Relaxed structures: V

In pure V, one V atom in 32 was replaced by Ge, As or Y. All runs used one cell of 32 atoms, in which the atoms and the lattice relaxed.

V (Im-3m), relaxed in BEEF-vdW (VASP):
{"group": "Im-3m", "cell": {"a": 2.998}, "sites": [["V", "2a", 0, 0, 0]]}

Ge substituting for V in V (Im-3m), 1 in 32, relaxed in r2SCAN (VASP):
{"group": "Fm-3m", "cell": {"a": 11.946}, "sites": [["Ge", "4a", 0, 0, 0], ["V", "4b", 0, 0, 0.5], ["V", "8c", 0.25, 0.25, 0.25], ["V", "24d", 0, 0.25, 0.25], ["V", "24e", 0, 0, 0.2498], ["V", "32f", 0.1247, 0.1247, 0.3753], ["V", "32f", 0.1279, 0.1279, 0.1279]]}

Ge substituting for V in V (Im-3m), 1 in 32, relaxed in PBEsol (Quantum ESPRESSO):
{"group": "Fm-3m", "cell": {"a": 11.836}, "sites": [["Ge", "4a", 0, 0, 0], ["V", "4b", 0, 0, 0.5], ["V", "8c", 0.25, 0.25, 0.25], ["V", "24d", 0, 0.25, 0.25], ["V", "24e", 0, 0, 0.2495], ["V", "32f", 0.1248, 0.1248, 0.3752], ["V", "32f", 0.1277, 0.1277, 0.1277]]}

Ge substituting for V in V (Im-3m), 1 in 32, relaxed in BEEF-vdW (VASP):
{"group": "Fm-3m", "cell": {"a": 11.996}, "sites": [["Ge", "4a", 0, 0, 0], ["V", "4b", 0, 0, 0.5], ["V", "8c", 0.25, 0.25, 0.25], ["V", "24d", 0, 0.25, 0.25], ["V", "24e", 0, 0, 0.2495], ["V", "32f", 0.1248, 0.1248, 0.3752], ["V", "32f", 0.1277, 0.1277, 0.1277]]}

As substituting for V in V (Im-3m), 1 in 32, relaxed in r2SCAN (VASP):
{"group": "Fm-3m", "cell": {"a": 11.945}, "sites": [["As", "4a", 0, 0, 0], ["V", "4b", 0, 0, 0.5], ["V", "8c", 0.25, 0.25, 0.25], ["V", "24d", 0, 0.25, 0.25], ["V", "24e", 0, 0, 0.2508], ["V", "32f", 0.1248, 0.1248, 0.3752], ["V", "32f", 0.1276, 0.1276, 0.1276]]}

As substituting for V in V (Im-3m), 1 in 32, relaxed in PBEsol (Quantum ESPRESSO):
{"group": "Fm-3m", "cell": {"a": 11.834}, "sites": [["As", "4a", 0, 0, 0], ["V", "4b", 0, 0, 0.5], ["V", "8c", 0.25, 0.25, 0.25], ["V", "24d", 0, 0.25, 0.25], ["V", "24e", 0, 0, 0.2502], ["V", "32f", 0.1249, 0.1249, 0.3751], ["V", "32f", 0.1274, 0.1274, 0.1274]]}

As substituting for V in V (Im-3m), 1 in 32, relaxed in BEEF-vdW (VASP):
{"group": "Fm-3m", "cell": {"a": 11.994}, "sites": [["As", "4a", 0, 0, 0], ["V", "4b", 0, 0, 0.5], ["V", "8c", 0.25, 0.25, 0.25], ["V", "24d", 0, 0.25, 0.25], ["V", "24e", 0, 0, 0.2504], ["V", "32f", 0.1249, 0.1249, 0.3751], ["V", "32f", 0.1273, 0.1273, 0.1273]]}

Y substituting for V in V (Im-3m), 1 in 32, relaxed in r2SCAN (VASP):
{"group": "Fm-3m", "cell": {"a": 12.055}, "sites": [["V", "4b", 0, 0, 0.5], ["V", "8c", 0.25, 0.25, 0.25], ["V", "24d", 0, 0.25, 0.25], ["V", "24e", 0, 0, 0.2549], ["V", "32f", 0.1235, 0.1235, 0.3765], ["V", "32f", 0.1324, 0.1324, 0.1324], ["Y", "4a", 0, 0, 0]]}

Y substituting for V in V (Im-3m), 1 in 32, relaxed in PBEsol (Quantum ESPRESSO):
{"group": "Fm-3m", "cell": {"a": 11.94}, "sites": [["V", "4b", 0, 0, 0.5], ["V", "8c", 0.25, 0.25, 0.25], ["V", "24d", 0, 0.25, 0.25], ["V", "24e", 0, 0, 0.2551], ["V", "32f", 0.1235, 0.1235, 0.3765], ["V", "32f", 0.1319, 0.1319, 0.1319], ["Y", "4a", 0, 0, 0]]}

Y substituting for V in V (Im-3m), 1 in 32, relaxed in BEEF-vdW (VASP):
{"group": "Fm-3m", "cell": {"a": 12.11}, "sites": [["V", "4b", 0, 0, 0.5], ["V", "8c", 0.25, 0.25, 0.25], ["V", "24d", 0, 0.25, 0.25], ["V", "24e", 0, 0, 0.2549], ["V", "32f", 0.1234, 0.1234, 0.3766], ["V", "32f", 0.1324, 0.1324, 0.1324], ["Y", "4a", 0, 0, 0]]}
